Relaxed structures from a DFT study of Mg on Zr's site in ZrSiO4 (I41/amd)

They can include metastable forms and reference structures, such as a clean host or a free molecule. Learned potentials proposed many of the starting structures, and made any amorphous part.

A periodic cell (MgO64Si16Zr15, charge -1, net moment 1 μB), relaxed in HSE06:
96
Lattice="6.6226 -6.6226 5.988 6.6226 6.6226 5.988 -6.6226 -6.6226 5.988" pbc="T T T"
O -1.231 -1.656 2.683
O 1.217 -1.656 2.675
Si -0.004 -1.655 3.745
Zr 3.308 1.647 3.751
O 3.306 -2.868 4.159
O 3.306 -0.443 4.158
O -0.015 -2.872 4.819
O -0.016 -0.438 4.819
Zr -0.004 -4.977 5.234
Si 3.308 -1.655 5.25
O -4.517 -4.975 5.648
O -2.093 -4.965 5.667
O 2.091 -4.963 5.663
O 4.513 -4.962 5.656
O 2.091 1.652 5.663
O 4.513 1.651 5.656
O 2.062 -1.655 6.294
O 4.481 -1.655 6.341
Si -3.316 -4.96 6.733
Si 3.308 -4.965 6.738
Si 3.308 1.654 6.737
Zr 6.633 4.967 6.736
Zr 0.021 -1.655 6.754
Mg 6.45 -1.656 6.765
O 6.633 -3.751 7.129
O 6.633 0.441 7.129
O -0.001 -6.178 7.163
O 6.62 -6.193 7.18
O -0.006 -3.749 7.153
O 6.62 2.882 7.179
O -3.311 -6.166 7.819
O 3.312 -6.185 7.81
O 3.3 -3.756 7.819
O -3.349 -3.716 7.779
O 3.3 0.446 7.819
O 3.312 2.874 7.809
Zr -3.302 -8.278 8.237
Zr 3.302 -8.278 8.207
Si -0.005 -4.96 8.239
Si 6.623 -4.936 8.217
Zr 3.37 -1.655 8.219
Si 6.623 1.626 8.216
O -1.213 -8.278 8.635
O 1.226 -8.278 8.634
O -1.204 -1.656 8.672
O 1.229 -1.656 8.655
O 5.378 -1.655 8.735
O 7.928 -1.656 8.758
O 7.837 -4.955 9.313
O -1.238 -4.939 9.291
O 1.222 -4.947 9.297
O 5.407 -4.949 9.31
O 5.407 1.638 9.31
O 7.837 1.645 9.313
Si 0.006 -8.278 9.731
Zr 3.306 -4.936 9.726
Si 0.021 -1.655 9.746
Si 6.644 -1.656 9.724
Zr 3.306 1.625 9.726
Zr 9.93 1.665 9.739
O 3.319 -9.508 10.161
O 3.319 -7.049 10.161
O 3.303 -2.876 10.166
O 9.979 -2.878 10.173
O 3.303 -0.435 10.165
O 9.979 -0.433 10.173
O 0.005 -9.545 10.711
O 0.006 -7.011 10.711
O 0.013 -2.874 10.821
O 6.631 -2.869 10.827
O 0.013 -0.437 10.821
O 6.632 -0.442 10.827
Si 3.39 -8.278 11.182
Zr 6.618 -4.956 11.222
Si 3.313 -1.655 11.23
Si 9.954 -1.655 11.238
Zr -0.004 -11.532 11.251
Zr -0.003 -5.023 11.251
O 2.105 -4.959 11.636
O 4.529 -4.97 11.655
O 2.039 -8.278 12.22
O 4.51 -8.278 12.324
O 2.109 -1.655 12.32
O 4.528 -1.655 12.306
O 8.73 -1.655 12.297
O 11.155 -1.655 12.323
Si 3.307 -4.973 12.721
Zr 6.623 -1.656 12.723
O 6.617 -6.184 13.141
O 6.622 -3.756 13.151
O 3.274 -6.216 13.769
O 3.312 -3.767 13.807
Si 6.618 -4.974 14.227
Zr 3.302 -8.277 14.296
O 5.385 -4.995 15.279
O 7.845 -4.986 15.285

A periodic cell (MgO64Si16Zr15, charge +2), relaxed in DD-RSH-CAM:
96
Lattice="6.6226 -6.6226 5.988 6.6226 6.6226 5.988 -6.6226 -6.6226 5.988" pbc="T T T"
O -1.225 -1.498 2.608
O 1.214 -1.497 2.607
Si -0.007 -1.582 3.647
Zr 3.295 1.682 3.747
O 0.001 -3.149 4.097
O 3.197 -2.876 4.144
O 3.289 -0.433 4.196
O 0.013 -0.607 4.9
Si 3.126 -1.673 5.183
Zr -0.002 -5.14 5.324
O -4.509 -4.958 5.676
O -2.087 -4.973 5.695
O 2.078 -4.977 5.699
O 4.501 -4.956 5.664
O 4.593 1.646 5.684
O 2.137 1.661 5.673
O 4.472 -1.704 6.23
O 2.018 -1.714 6.321
Si 3.355 1.641 6.747
Zr 6.61 5.08 6.724
Si -3.309 -4.964 6.758
Si 3.306 -4.956 6.753
Mg 6.959 -2.048 6.942
Zr -0.019 -1.567 6.874
O -0.002 -3.724 7.07
O -0.004 -6.167 7.221
O 6.617 -6.19 7.171
O 6.605 -3.862 7.195
O 6.619 2.897 7.258
O -3.292 -6.172 7.837
O 3.287 -6.153 7.846
O -3.328 -3.764 7.844
O 3.359 -3.728 7.807
O 3.341 0.385 7.764
O 3.355 2.841 7.833
Zr -3.325 -8.274 8.198
Zr 3.313 -8.276 8.231
Si 0.001 -4.882 8.212
Si 6.616 -5.018 8.281
Zr 3.35 -1.662 8.325
O -1.229 -8.314 8.694
O 1.207 -8.303 8.678
O 5.379 -1.657 8.703
O 7.868 -1.675 8.74
O -1.214 -1.589 8.689
O 1.208 -1.592 8.7
Si 6.621 2.365 8.76
O -1.193 -4.838 9.305
O 1.202 -4.832 9.3
O 5.383 1.527 9.315
O 7.854 1.518 9.311
O 5.42 -5.043 9.369
O 7.817 -5.027 9.365
Si -0.004 -8.449 9.693
Zr 3.328 -4.982 9.747
Si 6.605 -1.683 9.729
Si -0.006 -1.529 9.745
Zr 9.935 1.615 9.74
Zr 3.31 1.651 9.758
O 3.373 -9.486 10.14
O 3.3 -7.075 10.172
O 3.294 -2.876 10.18
O 9.947 -2.876 10.179
O 3.308 -0.45 10.173
O 9.928 -0.448 10.174
O -0.004 -6.907 10.629
O 6.605 -2.898 10.824
O -0.009 -2.739 10.829
O -0.012 -0.358 10.83
O 0.027 -9.459 10.879
O 6.613 -0.51 10.873
Zr 0.001 -4.686 11.146
Si 3.366 -8.296 11.246
Si 3.312 -1.659 11.243
Si 9.921 -1.66 11.24
Zr -0.005 -11.541 11.283
Zr 6.622 -4.956 11.254
O 2.028 -4.983 11.68
O 4.481 -4.969 11.657
O -0.02 -6.884 11.915
O 2.203 -8.3 12.347
O 4.613 -8.33 12.281
O 2.096 -1.65 12.301
O 4.515 -1.659 12.326
O 8.716 -1.663 12.326
O 11.134 -1.653 12.308
Si 3.27 -4.971 12.738
Zr 6.621 -1.686 12.723
O 6.619 -6.132 13.167
O 6.624 -3.739 13.155
O 3.334 -6.18 13.808
O 3.259 -3.753 13.801
Zr 3.278 -8.274 14.237
Si 6.625 -4.928 14.254
O 5.414 -4.904 15.315
O 7.844 -4.931 15.305
